Relaxed structures: AlB2

Films of AlB2 with (11-20) faces were cut to different thicknesses. Each has the bulk's composition, and bare surfaces. The in-plane lattice was held at the bulk's, and all atoms relaxed.

The (11-20) surface of AlB2 (P6/mmm), 4.5 Å film, relaxed in PBEsol (GPAW):
9
Lattice="3.2595 0 0 0 5.1985 0 0 0 16.0011" pbc="T T F"
Al 0 2.599 6.37
B 1.63 0.826 6.545
B 1.63 4.373 6.545
Al 0 0 8.001
B 1.63 1.755 8.001
B 1.63 3.443 8.001
B 1.63 0.826 9.456
B 1.63 4.373 9.456
Al 0 2.599 9.631
